Relaxed structures: Fe2CoNiGe8

Biaxial strain was applied to Fe2CoNiGe8 in the (010) plane. Positive strain is tensile. Indices refer to the conventional cell of the ordered crystal (Immm). The atoms and the rest of the lattice relaxed, so that the only stress is the imposed one.

Fe2CoNiGe8 (Immm), spin-polarized, relaxed in PBEsol:
{"group": "Immm", "cell": {"a": 6.081, "b": 8.053, "c": 8.054}, "sites": [["Co", "2c", 0, 0, 0.5], ["Fe", "4e", 0.2483, 0.5, 0.5], ["Ge", "4g", 0, 0.2152, 0], ["Ge", "4h", 0, 0.2821, 0.5], ["Ge", "8m", 0.2461, 0, 0.283], ["Ni", "2d", 0, 0.5, 0]]}

Fe2CoNiGe8 (Immm), -1.6% biaxial strain in the (010) plane, spin-polarized, relaxed in PBEsol:
{"group": "Immm", "cell": {"a": 5.984, "b": 7.925, "c": 8.085}, "sites": [["Co", "2c", 0, 0, 0.5], ["Fe", "4e", 0.2482, 0, 0], ["Ge", "4i", 0, 0, 0.2189], ["Ge", "4j", 0, 0.5, 0.2838], ["Ge", "8n", 0.2465, 0.2175, 0.5], ["Ni", "2d", 0, 0.5, 0]]}

Fe2CoNiGe8 (Immm), -0.8% biaxial strain in the (010) plane, spin-polarized, relaxed in PBEsol:
{"group": "Immm", "cell": {"a": 6.033, "b": 7.99, "c": 8.069}, "sites": [["Co", "2c", 0, 0, 0.5], ["Fe", "4e", 0.2482, 0, 0], ["Ge", "4i", 0, 0, 0.2184], ["Ge", "4j", 0, 0.5, 0.2843], ["Ge", "8n", 0.2463, 0.2172, 0.5], ["Ni", "2d", 0, 0.5, 0]]}

Fe2CoNiGe8 (Immm), +0.8% biaxial strain in the (010) plane, spin-polarized, relaxed in PBEsol:
{"group": "Immm", "cell": {"a": 6.13, "b": 8.038, "c": 8.119}, "sites": [["Co", "2c", 0, 0, 0.5], ["Fe", "4e", 0.2483, 0.5, 0.5], ["Ge", "4g", 0, 0.2147, 0], ["Ge", "4h", 0, 0.2826, 0.5], ["Ge", "8m", 0.2458, 0, 0.2832], ["Ni", "2d", 0, 0.5, 0]]}

Fe2CoNiGe8 (Immm), +1.6% biaxial strain in the (010) plane, spin-polarized, relaxed in PBEsol:
{"group": "Immm", "cell": {"a": 6.179, "b": 8.023, "c": 8.183}, "sites": [["Co", "2d", 0, 0.5, 0], ["Fe", "4e", 0.2484, 0, 0], ["Ge", "4g", 0, 0.2168, 0], ["Ge", "4h", 0, 0.2857, 0.5], ["Ge", "8m", 0.2456, 0.5, 0.2165], ["Ni", "2c", 0, 0, 0.5]]}

Fe2CoNiGe8 (Immm), +1.6% biaxial strain in the (010) plane, other dimensions held, spin-polarized, relaxed in PBEsol:
{"group": "Immm", "cell": {"a": 6.179, "b": 8.053, "c": 8.183}, "sites": [["Co", "2d", 0, 0.5, 0], ["Fe", "4e", 0.2484, 0, 0], ["Ge", "4g", 0, 0.2169, 0], ["Ge", "4h", 0, 0.2858, 0.5], ["Ge", "8m", 0.2456, 0.5, 0.2165], ["Ni", "2c", 0, 0, 0.5]]}
